Crystal record: Ti3Ru (Cmcm)

The starting structure is a calculated one from the Open Quantum Materials Database.

Method
Our DFT code relaxed the cell in r2SCAN, with our DFT code's soft PAW datasets, plane waves to 500 eV, Gaussian smearing of 0.1 eV. A copy was also relaxed with the hybrid HSE06 (our DFT code) and PBEsol (our DFT code).

Computing times, on virtual CPUs of a shared AMD EPYC server
Method | k-points | One run
r2SCAN (our DFT code) | 7×7×8 | 69 s on 1 CPU
PBEsol (our DFT code) | 7×7×8 | 34 s on 1 CPU
r2SCAN+rVV10 (VASP) | 7×7×8 | not given
mBEEF (VASP) | 7×7×8 | not given
HSE06 (our DFT code) | 6×6×7 | 61 s on 4 CPUs
PBEsol+DMFT (w2dynamics) | 8×6×6 | not given
One run is the wall time to compute the 8-atom cell from scratch, at fixed geometry with those k-points, plus any analysis of its bands, orbitals and charges, which differs between methods. DMFT's k-points and times are for primitive cells, which can have fewer atoms, and one run covers its bands and all the iterations of its loop.

The resistivity is only the part that phonons cause in a perfect, ordered crystal, by the Boltzmann equation with harmonic phonons and no thermal expansion. In tests, half of 74 compounds measured 1.1 to 2 times r2SCAN's value, or 1.2 to 2.1 times PBEsol's, in part from their defects. A quarter measured more, carbides often several times as much, and a few about a third less than was computed. The mean over directions is the inverse of the mean conductivity, and is near a polycrystal's value. HSE06 tends to make a metal's bands too wide and its moments too large, so a GGA is often nearer to measurement. The density of states is a broadened average over interpolated bands, and can be 20% or more from the value at the Fermi level itself.

Structure
data_Ti3Ru
_symmetry_space_group_name_H-M 'Cmcm'
_symmetry_Int_Tables_number 63
_cell_length_a 6.453
_cell_length_b 8.957
_cell_length_c 4.315
_cell_angle_alpha 90
_cell_angle_beta 90
_cell_angle_gamma 90
loop_
_atom_site_label
_atom_site_fract_x
_atom_site_fract_y
_atom_site_fract_z
Ti1 0 0.104 0.75
Ti2 0.2668 0.125 0.25
Ru1 0 0.3718 0.25

Stability
At 0 K, r2SCAN finds no imaginary vibration in a supercell of 96 atoms.

Properties
Property | r2SCAN | HSE06 | PBEsol
Formation energy (eV/atom) | −0.397 | −0.448 | −0.365
Volume per atom (Å³) | 15.59 | 15.55 | 15.15
Resistivity from phonons at 300 K (mean over directions), in μΩ cm | 36.4 | n/a | 36.0
Bulk modulus (GPa) | n/a | 161 | 161
Density of states at E_F (states/eV per atom) | 0.89 | 0.56 | 1.01
Shear modulus (GPa) | n/a | n/a | 60

It has no band gap in r2SCAN, and the states at the Fermi level are mainly Ti d. It has none in HSE06 either. Dynamical mean-field theory (PBEsol+DMFT in w2dynamics; U = 4.7 eV and J = 0.62 eV on Ru d; U = 3.7 eV and J = 0.57 eV on Ti d) describes the paramagnet at 600 K. Such results depend on U and J. The paramagnet is a Fermi liquid. It has a mass enhancement of 1.2 and no large unscreened d moment.